Relaxed structures: Co5Ge2Si3

In Co5Ge2Si3, every Co atom was replaced by Ni, Ir or Pt. Each began in the structure of Co5Ge2Si3, and the atoms and the lattice relaxed within its symmetry.

Ir5Ge2Si3 (P4/mmm), held on the lattice of Co5Ge2Si3, relaxed in PBEsol:
{"group": "P4/mmm", "cell": {"a": 2.749, "c": 14.614}, "sites": [["Ge", "2h", 0.5, 0.5, 0.3964], ["Ir", "1b", 0, 0, 0.5], ["Ir", "2g", 0, 0, 0.0981], ["Ir", "2g", 0, 0, 0.2877], ["Si", "1c", 0.5, 0.5, 0], ["Si", "2h", 0.5, 0.5, 0.1952]]}
